Relaxed structures: In6AlP7

In In6AlP7, one In atom in 18 (site 2 of 6) was replaced by Mg, Ga or Pb. All runs used one cell of 42 atoms, in which the atoms and the lattice relaxed.

Mg substituting for In (site 2 of 6) in In6AlP7 (R3m), 1 in 18, relaxed in r2SCAN:
42
Lattice="-0.0005 7.1476 -0.0009 6.1907 -3.5742 0.0017 2.0586 -1.1886 -23.6286" pbc="T T T"
In 6.178 -1.184 -23.588
In 4.131 2.39 -23.589
In 2.059 5.949 -23.59
P 6.192 -3.568 -22.673
P 4.117 0.006 -22.674
P 2.059 3.569 -22.675
In 6.188 -3.571 -20.134
In 4.123 0.002 -20.135
In 2.06 3.575 -20.135
P 4.123 -2.381 -19.245
P 2.06 1.193 -19.243
P 6.187 1.193 -19.245
Al 4.124 -2.381 -16.885
Al 2.061 1.193 -16.884
Al 6.187 1.193 -16.885
P 2.06 -1.19 -16.21
P 6.187 -1.19 -16.211
P 4.124 2.384 -16.21
In 2.061 -1.19 -13.637
In 6.188 -1.19 -13.64
In 4.124 2.384 -13.637
P 6.188 -3.571 -12.757
P 4.125 0.001 -12.758
P 2.059 3.575 -12.759
In 6.189 -3.569 -10.197
In 4.129 -0.001 -10.198
In 2.057 3.573 -10.199
P 2.066 1.189 -9.328
P 6.188 1.198 -9.327
P 4.119 4.763 -9.328
In 4.142 -2.372 -6.759
In 2.045 1.202 -6.76
In 6.188 1.173 -6.759
P 2.061 -1.19 -5.886
P 6.188 -1.19 -5.885
P 4.125 2.384 -5.886
Mg 6.19 -1.191 -3.364
In 2.063 -1.191 -3.309
In 4.126 2.383 -3.309
P 6.19 -3.547 -2.482
P 4.149 -0.013 -2.484
P 2.04 3.561 -2.484

Mg substituting for In (site 2 of 6) in In6AlP7 (R3m), 1 in 18, relaxed in PBEsol (doubtful: it relaxed to a cell whose proportions differ from the given one's by over 8%):
42
Lattice="-0.0006 7.1182 -0.0011 6.1654 -3.5596 0.0021 2.0491 -1.183 -23.5086" pbc="T T T"
In 6.15 -1.178 -23.469
In 4.115 2.381 -23.47
In 2.049 5.923 -23.471
P 6.167 -3.552 -22.56
P 4.098 0.007 -22.562
P 2.049 3.554 -22.562
In 6.162 -3.556 -20.033
In 4.104 0.003 -20.034
In 2.05 3.56 -20.035
P 4.105 -2.37 -19.151
P 6.16 1.189 -19.151
P 2.051 1.189 -19.148
Al 4.106 -2.371 -16.794
Al 2.051 1.188 -16.792
Al 6.161 1.189 -16.794
P 2.051 -1.185 -16.127
P 6.161 -1.184 -16.129
P 4.106 2.375 -16.127
In 2.052 -1.185 -13.567
In 6.161 -1.185 -13.57
In 4.107 2.375 -13.567
P 6.162 -3.556 -12.691
P 4.107 0.001 -12.692
P 2.05 3.56 -12.693
In 6.163 -3.553 -10.144
In 4.112 -0.001 -10.145
In 2.048 3.558 -10.146
P 2.058 1.184 -9.28
P 6.162 1.194 -9.279
P 4.101 4.743 -9.28
In 4.122 -2.364 -6.724
In 2.039 1.196 -6.725
In 6.163 1.171 -6.724
P 2.053 -1.185 -5.854
P 6.163 -1.185 -5.86
P 4.107 2.374 -5.854
In 2.054 -1.186 -3.289
Mg 6.164 -1.186 -3.348
In 4.109 2.373 -3.289
P 6.164 -3.533 -2.472
P 4.131 -0.013 -2.473
P 2.031 3.547 -2.474

Ga substituting for In (site 2 of 6) in In6AlP7 (R3m), 1 in 18, relaxed in r2SCAN:
42
Lattice="0 7.1298 0.0001 6.1746 -3.5649 -0.0002 2.0587 -1.1886 -23.5521" pbc="T T T"
In 2.059 -1.164 -23.524
In 6.197 -1.201 -23.524
In 4.095 2.364 -23.524
P 4.133 -0.009 -22.636
P 2.059 3.583 -22.636
P 6.159 3.555 -22.636
In 4.121 -0.003 -20.087
In 2.059 3.57 -20.087
In 6.17 3.562 -20.087
P 4.117 -2.377 -19.195
P 2.058 1.188 -19.208
P 6.175 1.188 -19.195
Al 4.117 -2.376 -16.836
Al 2.058 1.188 -16.844
Al 6.175 1.187 -16.836
P 2.058 -1.187 -16.161
P 6.176 -1.189 -16.156
P 4.116 2.376 -16.161
In 2.058 -1.187 -13.592
In 6.176 -1.189 -13.584
In 4.116 2.376 -13.592
P 4.115 0.001 -12.698
P 2.061 3.567 -12.698
P 6.174 3.561 -12.698
In 4.111 0.003 -10.146
In 2.064 3.568 -10.146
In 6.175 3.558 -10.146
P 4.126 -2.371 -9.259
P 2.049 1.194 -9.259
P 6.175 1.177 -9.259
In 4.14 -2.363 -6.707
In 2.034 1.202 -6.707
In 6.175 1.161 -6.707
P 2.058 -1.188 -5.875
P 4.116 2.377 -5.875
P 6.175 -1.188 -5.72
In 2.058 -1.188 -3.337
Ga 6.175 -1.188 -3.329
In 4.117 2.376 -3.337
P 6.175 -3.441 -2.528
P 4.224 -0.062 -2.528
P 1.951 3.503 -2.528

Ga substituting for In (site 2 of 6) in In6AlP7 (R3m), 1 in 18, relaxed in PBEsol (doubtful: it relaxed to a cell whose proportions differ from the given one's by over 8%):
42
Lattice="0 7.1003 0.0002 6.1491 -3.5502 -0.0003 2.0506 -1.1839 -23.4411" pbc="T T T"
In 2.051 -1.159 -23.414
In 6.171 -1.196 -23.413
In 4.079 2.354 -23.414
P 4.116 -0.01 -22.53
P 6.134 3.54 -22.53
P 2.051 3.568 -22.53
In 4.105 -0.003 -19.993
In 6.145 3.547 -19.993
In 2.051 3.555 -19.993
P 4.1 -2.367 -19.107
P 2.05 1.183 -19.121
P 6.15 1.182 -19.107
Al 4.101 -2.367 -16.75
Al 2.049 1.184 -16.76
Al 6.15 1.182 -16.75
P 2.05 -1.182 -16.085
P 6.151 -1.184 -16.079
P 4.099 2.366 -16.085
In 2.05 -1.182 -13.528
In 6.15 -1.184 -13.519
In 4.099 2.366 -13.528
P 4.098 0.001 -12.638
P 6.149 3.546 -12.638
P 2.053 3.552 -12.638
In 4.094 0.003 -10.099
In 6.15 3.543 -10.099
In 2.056 3.553 -10.099
P 4.109 -2.362 -9.216
P 2.041 1.188 -9.216
P 6.15 1.172 -9.216
In 4.123 -2.353 -6.676
In 2.026 1.197 -6.676
In 6.149 1.156 -6.676
P 2.05 -1.183 -5.848
P 4.099 2.367 -5.848
P 6.149 -1.183 -5.696
In 2.05 -1.183 -3.32
Ga 6.149 -1.184 -3.313
In 4.1 2.367 -3.32
P 6.149 -3.43 -2.516
P 4.204 -0.061 -2.516
P 1.945 3.49 -2.516

Pb substituting for In (site 2 of 6) in In6AlP7 (R3m), 1 in 18, spin-polarized, relaxed in r2SCAN:
42
Lattice="-0.0013 7.1762 0.0005 6.2167 -3.5892 -0.001 2.0752 -1.1981 -23.7832" pbc="T T T"
In 6.201 -1.188 -23.646
In 4.161 2.4 -23.644
In 2.072 5.96 -23.644
P 6.232 -3.582 -22.776
P 4.132 0.006 -22.774
P 2.073 3.571 -22.775
In 6.224 -3.587 -20.219
In 4.141 0.001 -20.218
In 2.073 3.58 -20.218
P 6.218 1.195 -19.352
P 4.145 4.782 -19.351
P 2.075 1.194 -19.336
Al 2.074 1.194 -16.977
Al 6.217 1.195 -16.988
Al 4.144 4.782 -16.987
P 6.216 -1.197 -16.32
P 4.146 2.391 -16.312
P 2.073 5.977 -16.312
In 6.218 -1.198 -13.749
In 4.147 2.39 -13.738
In 2.074 5.977 -13.738
P 6.221 -3.587 -12.865
P 4.15 -0.004 -12.864
P 2.072 3.583 -12.864
In 6.219 -3.582 -10.311
In 4.153 -0.006 -10.311
In 2.067 3.582 -10.31
P 2.085 1.188 -9.436
P 6.218 1.206 -9.437
P 4.135 4.776 -9.436
In 2.094 1.183 -6.882
In 6.217 1.217 -6.883
In 4.124 4.771 -6.882
P 6.219 -1.199 -6.104
P 2.074 -1.198 -5.955
P 4.146 2.39 -5.955
Pb 6.214 -1.196 -3.378
In 4.143 2.393 -3.39
In 2.069 5.979 -3.389
P 4.037 0.061 -2.416
P 6.216 3.466 -2.415
P 2.177 3.648 -2.414

Pb substituting for In (site 2 of 6) in In6AlP7 (R3m), 1 in 18, spin-polarized, relaxed in PBEsol (doubtful: it relaxed to a cell whose proportions differ from the given one's by over 8%):
42
Lattice="-0.0022 7.1433 0.0009 6.1896 -3.5735 -0.0018 2.0684 -1.1942 -23.6704" pbc="T T T"
In 6.176 -1.185 -23.535
In 4.142 2.386 -23.532
In 2.064 5.934 -23.531
P 6.205 -3.568 -22.67
P 4.117 0.004 -22.668
P 2.065 3.555 -22.668
In 6.198 -3.571 -20.124
In 4.124 0 -20.122
In 2.064 3.563 -20.122
P 6.192 1.187 -19.263
P 4.127 4.758 -19.262
P 2.067 1.187 -19.245
Al 2.066 1.188 -16.889
Al 6.191 1.188 -16.901
Al 4.126 4.759 -16.9
P 6.19 -1.193 -16.243
P 4.129 2.379 -16.234
P 2.064 5.949 -16.234
In 6.192 -1.195 -13.685
In 4.131 2.378 -13.673
In 2.066 5.948 -13.672
P 6.196 -3.573 -12.804
P 4.134 -0.006 -12.803
P 2.064 3.565 -12.802
In 6.193 -3.567 -10.263
In 4.136 -0.007 -10.262
In 2.058 3.565 -10.261
P 2.076 1.182 -9.391
P 6.192 1.198 -9.392
P 4.118 4.753 -9.391
In 2.085 1.177 -6.85
In 6.19 1.209 -6.851
In 4.107 4.749 -6.85
P 6.193 -1.195 -6.062
P 2.066 -1.193 -5.93
P 4.128 2.379 -5.93
Pb 6.188 -1.192 -3.36
In 4.125 2.382 -3.381
In 2.059 5.951 -3.38
P 4.024 0.057 -2.408
P 6.189 3.453 -2.405
P 2.163 3.628 -2.404
